Relaxed structures: SrB6

In SrB6, one Sr atom in 8 was replaced by Na or La. All runs used one cell of 56 atoms, in which the atoms and the lattice relaxed.

Na substituting for Sr in SrB6 (Pm-3m), 1 in 8, relaxed in r2SCAN (VASP):
{"group": "Pm-3m", "cell": {"a": 8.371}, "sites": [["B", "24m", 0.1011, 0.2495, 0.2495], ["B", "24m", 0.25, 0.25, 0.3986], ["Na", "1a", 0, 0, 0], ["Sr", "1b", 0.5, 0.5, 0.5], ["Sr", "3c", 0, 0.5, 0.5], ["Sr", "3d", 0, 0, 0.5]]}

Na substituting for Sr in SrB6 (Pm-3m), 1 in 8, relaxed in PBEsol (VASP):
{"group": "Pm-3m", "cell": {"a": 8.345}, "sites": [["B", "24m", 0.101, 0.2497, 0.2497], ["B", "24m", 0.2501, 0.2501, 0.399], ["Na", "1a", 0, 0, 0], ["Sr", "1b", 0.5, 0.5, 0.5], ["Sr", "3c", 0, 0.5, 0.5], ["Sr", "3d", 0, 0, 0.5]]}

La substituting for Sr in SrB6 (Pm-3m), 1 in 8, relaxed in r2SCAN (VASP):
{"group": "Pm-3m", "cell": {"a": 8.367}, "sites": [["B", "24m", 0.1012, 0.2496, 0.2496], ["B", "24m", 0.2497, 0.2497, 0.3984], ["La", "1a", 0, 0, 0], ["Sr", "1b", 0.5, 0.5, 0.5], ["Sr", "3c", 0, 0.5, 0.5], ["Sr", "3d", 0, 0, 0.5]]}

La substituting for Sr in SrB6 (Pm-3m), 1 in 8, relaxed in PBEsol (VASP):
{"group": "Pm-3m", "cell": {"a": 8.336}, "sites": [["B", "24m", 0.1009, 0.2495, 0.2495], ["B", "24m", 0.2496, 0.2496, 0.3986], ["La", "1a", 0, 0, 0], ["Sr", "1b", 0.5, 0.5, 0.5], ["Sr", "3c", 0, 0.5, 0.5], ["Sr", "3d", 0, 0, 0.5]]}
